Relaxed structures: MgZn6O7

The amount of Al in MgZn6O7 was varied, by putting it in place of one Zn atom (site 2 of 6) in cells of 56 and 14 atoms. In each cell the atoms and the lattice relaxed.

MgZn6O7 (R3m), relaxed in r2SCAN+D3(BJ)-ATM:
{"group": "R3m", "cell": {"a": 3.214, "c": 55.005}, "sites": [["Mg", "3a", 0, 0, 0.8568], ["O", "3a", 0, 0, 0.0358], ["O", "3a", 0, 0, 0.1788], ["O", "3a", 0, 0, 0.3214], ["O", "3a", 0, 0, 0.4644], ["O", "3a", 0, 0, 0.6071], ["O", "3a", 0, 0, 0.7501], ["O", "3a", 0, 0, 0.8925], ["Zn", "3a", 0, 0, 0.1431], ["Zn", "3a", 0, 0, 0.2857], ["Zn", "3a", 0, 0, 0.4286], ["Zn", "3a", 0, 0, 0.5714], ["Zn", "3a", 0, 0, 0.7143], ["Zn", "3a", 0, 0, 0]]}

MgZn6O7 (R3m), relaxed in HSE06:
{"group": "R3m", "cell": {"a": 3.232, "c": 55.335}, "sites": [["Mg", "3a", 0, 0, 0.1432], ["O", "3a", 0, 0, 0.1076], ["O", "3a", 0, 0, 0.2499], ["O", "3a", 0, 0, 0.3929], ["O", "3a", 0, 0, 0.5356], ["O", "3a", 0, 0, 0.6786], ["O", "3a", 0, 0, 0.8211], ["O", "3a", 0, 0, 0.9642], ["Zn", "3a", 0, 0, 0], ["Zn", "3a", 0, 0, 0.2857], ["Zn", "3a", 0, 0, 0.4287], ["Zn", "3a", 0, 0, 0.5713], ["Zn", "3a", 0, 0, 0.7144], ["Zn", "3a", 0, 0, 0.8569]]}

Al substituting for Zn (site 2 of 6) in MgZn6O7 (R3m), 4.17% Al, relaxed in r2SCAN:
{"group": "R3m", "cell": {"a": 6.443, "c": 55.105}, "sites": [["Al", "3a", 0, 0, 0.7143], ["Mg", "3a", 0, 0, 0.1427], ["Mg", "9b", 0.1669, 0.3338, 0.4769], ["O", "3a", 0, 0, 0.1061], ["O", "3a", 0, 0, 0.2503], ["O", "3a", 0, 0, 0.3933], ["O", "3a", 0, 0, 0.5352], ["O", "3a", 0, 0, 0.682], ["O", "3a", 0, 0, 0.8212], ["O", "3a", 0, 0, 0.9641], ["O", "9b", 0.0006, 0.5003, 0.2498], ["O", "9b", 0.0011, 0.5006, 0.6788], ["O", "9b", 0.0014, 0.5007, 0.8208], ["O", "9b", 0.0281, 0.5141, 0.3918], ["O", "9b", 0.167, 0.3339, 0.8689], ["O", "9b", 0.1672, 0.3343, 0.4409], ["O", "9b", 0.1677, 0.3353, 0.2981], ["Zn", "3a", 0, 0, 0.286], ["Zn", "3a", 0, 0, 0.4292], ["Zn", "3a", 0, 0, 0.571], ["Zn", "3a", 0, 0, 0.8572], ["Zn", "3a", 0, 0, 0.9995], ["Zn", "9b", 0.0002, 0.5001, 0.2854], ["Zn", "9b", 0.001, 0.5005, 0.8569], ["Zn", "9b", 0.0011, 0.5006, 0.0001], ["Zn", "9b", 0.0034, 0.5017, 0.4287], ["Zn", "9b", 0.167, 0.334, 0.9047], ["Zn", "9b", 0.1681, 0.3363, 0.0475]]}

Al substituting for Zn (site 2 of 6) in MgZn6O7 (R3m), 4.17% Al, relaxed in PBEsol:
{"group": "R3m", "cell": {"a": 6.442, "c": 55.05}, "sites": [["Al", "3a", 0, 0, 0.7143], ["Mg", "3a", 0, 0, 0.1427], ["Mg", "9b", 0.1669, 0.3338, 0.4769], ["O", "3a", 0, 0, 0.106], ["O", "3a", 0, 0, 0.2503], ["O", "3a", 0, 0, 0.3933], ["O", "3a", 0, 0, 0.5352], ["O", "3a", 0, 0, 0.6817], ["O", "3a", 0, 0, 0.8214], ["O", "3a", 0, 0, 0.964], ["O", "9b", 0.0006, 0.5003, 0.2498], ["O", "9b", 0.0012, 0.5006, 0.6788], ["O", "9b", 0.0015, 0.5007, 0.8209], ["O", "9b", 0.0264, 0.5132, 0.3918], ["O", "9b", 0.167, 0.3339, 0.8689], ["O", "9b", 0.1671, 0.3342, 0.4408], ["O", "9b", 0.1677, 0.3353, 0.298], ["Zn", "3a", 0, 0, 0.286], ["Zn", "3a", 0, 0, 0.4292], ["Zn", "3a", 0, 0, 0.5711], ["Zn", "3a", 0, 0, 0.8573], ["Zn", "3a", 0, 0, 0.9995], ["Zn", "9b", 0.0002, 0.5001, 0.2855], ["Zn", "9b", 0.001, 0.5005, 0.8569], ["Zn", "9b", 0.0013, 0.5006, 0], ["Zn", "9b", 0.0034, 0.5017, 0.4287], ["Zn", "9b", 0.167, 0.334, 0.9048], ["Zn", "9b", 0.1683, 0.3366, 0.0475]]}

Al substituting for Zn (site 2 of 6) in MgZn6O7 (R3m), 4.17% Al, relaxed in r2SCAN+D3(BJ)-ATM:
{"group": "R3m", "cell": {"a": 6.429, "c": 54.976}, "sites": [["Al", "3a", 0, 0, 0.7143], ["Mg", "3a", 0, 0, 0.1427], ["Mg", "9b", 0.1669, 0.3339, 0.4769], ["O", "3a", 0, 0, 0.1061], ["O", "3a", 0, 0, 0.2503], ["O", "3a", 0, 0, 0.3934], ["O", "3a", 0, 0, 0.5351], ["O", "3a", 0, 0, 0.682], ["O", "3a", 0, 0, 0.8212], ["O", "3a", 0, 0, 0.964], ["O", "9b", 0.0007, 0.5003, 0.2498], ["O", "9b", 0.0012, 0.5006, 0.6789], ["O", "9b", 0.0015, 0.5007, 0.8208], ["O", "9b", 0.0279, 0.514, 0.3918], ["O", "9b", 0.167, 0.3339, 0.8689], ["O", "9b", 0.1672, 0.3343, 0.4409], ["O", "9b", 0.1677, 0.3354, 0.2981], ["Zn", "3a", 0, 0, 0.286], ["Zn", "3a", 0, 0, 0.4292], ["Zn", "3a", 0, 0, 0.571], ["Zn", "3a", 0, 0, 0.8572], ["Zn", "3a", 0, 0, 0.9995], ["Zn", "9b", 0.0002, 0.5001, 0.2854], ["Zn", "9b", 0.001, 0.5005, 0.8568], ["Zn", "9b", 0.0011, 0.5005, 0.0001], ["Zn", "9b", 0.0034, 0.5017, 0.4287], ["Zn", "9b", 0.167, 0.3341, 0.9047], ["Zn", "9b", 0.168, 0.3361, 0.0476]]}

Al substituting for Zn (site 2 of 6) in MgZn6O7 (R3m), 4.17% Al, relaxed in HSE06:
{"group": "R3m", "cell": {"a": 6.464, "c": 55.301}, "sites": [["Al", "3a", 0, 0, 0.7144], ["Mg", "3a", 0, 0, 0.1427], ["Mg", "9b", 0.1669, 0.3338, 0.4768], ["O", "3a", 0, 0, 0.1062], ["O", "3a", 0, 0, 0.2502], ["O", "3a", 0, 0, 0.3934], ["O", "3a", 0, 0, 0.5351], ["O", "3a", 0, 0, 0.6821], ["O", "3a", 0, 0, 0.8211], ["O", "3a", 0, 0, 0.9641], ["O", "9b", 0.0006, 0.5003, 0.2498], ["O", "9b", 0.001, 0.5005, 0.6789], ["O", "9b", 0.0014, 0.5007, 0.8207], ["O", "9b", 0.0287, 0.5143, 0.3918], ["O", "9b", 0.1669, 0.3339, 0.8688], ["O", "9b", 0.1671, 0.3343, 0.4409], ["O", "9b", 0.1677, 0.3353, 0.2981], ["Zn", "3a", 0, 0, 0.2859], ["Zn", "3a", 0, 0, 0.4293], ["Zn", "3a", 0, 0, 0.571], ["Zn", "3a", 0, 0, 0.8571], ["Zn", "3a", 0, 0, 0.9995], ["Zn", "9b", 0.0002, 0.5001, 0.2854], ["Zn", "9b", 0.0009, 0.5004, 0.8568], ["Zn", "9b", 0.0013, 0.5007, 0.0001], ["Zn", "9b", 0.0038, 0.5019, 0.4288], ["Zn", "9b", 0.167, 0.3339, 0.9047], ["Zn", "9b", 0.1685, 0.337, 0.0475]]}

Al substituting for Zn (site 2 of 6) in MgZn6O7 (R3m), 16.7% Al, relaxed in r2SCAN:
14
Lattice="-3.1827 0 0 1.5913 -2.7563 0 1.5913 0.9188 19.3091" pbc="T T T"
Zn 0 0 0.184
O 0 0 2.092
Zn 0 -1.838 2.849
O 0 -1.838 4.787
Zn -1.591 -0.919 5.506
O -1.591 -0.919 7.46
Zn 0 0 8.167
O 0 0 10.13
Mg 0 -1.838 10.78
O 0 -1.838 12.759
Zn 1.591 -0.919 13.497
O 1.591 -0.919 16.593
Al 0 0 16.865
O 0 0 18.668

Al substituting for Zn (site 2 of 6) in MgZn6O7 (R3m), 16.7% Al, relaxed in PBEsol:
14
Lattice="-3.2058 0 0 1.6029 -2.7763 0 1.6029 0.9254 18.7422" pbc="T T T"
Zn 0 0 0.068
O 0 0 1.976
Zn 0 -1.851 2.712
O 0 -1.851 4.651
Zn -1.603 -0.925 5.346
O -1.603 -0.925 7.306
Zn 0 0 7.982
O 0 0 9.957
Mg 0 -1.851 10.575
O 0 -1.851 12.582
Zn 1.603 -0.925 13.259
O 1.603 -0.925 15.884
Al 0 0 16.204
O 0 0 18.008

Al substituting for Zn (site 2 of 6) in MgZn6O7 (R3m), 16.7% Al, relaxed in r2SCAN+D3(BJ)-ATM:
14
Lattice="-3.1776 0 0 1.5888 -2.7519 0 1.5888 0.9173 19.1294" pbc="T T T"
Zn 0 0 0.148
O 0 0 2.053
Zn 0 -1.835 2.806
O 0 -1.835 4.741
Zn -1.589 -0.917 5.457
O -1.589 -0.917 7.407
Zn 0 0 8.111
O 0 0 10.071
Mg 0 -1.835 10.716
O 0 -1.835 12.691
Zn 1.589 -0.917 13.429
O 1.589 -0.917 16.386
Al 0 0 16.653
O 0 0 18.455

Al substituting for Zn (site 2 of 6) in MgZn6O7 (R3m), 16.7% Al, relaxed in HSE06:
14
Lattice="-3.1919 0 0 1.596 -2.7643 0 1.596 0.9214 19.4984" pbc="T T T"
Zn 0 0 0.221
O 0 0 2.138
Zn 0 -1.843 2.891
O 0 -1.843 4.841
Zn -1.596 -0.921 5.554
O -1.596 -0.921 7.519
Zn 0 0 8.224
O 0 0 10.194
Mg 0 -1.843 10.845
O 0 -1.843 12.825
Zn 1.596 -0.921 13.557
O 1.596 -0.921 16.813
Al 0 0 17.096
O 0 0 18.895
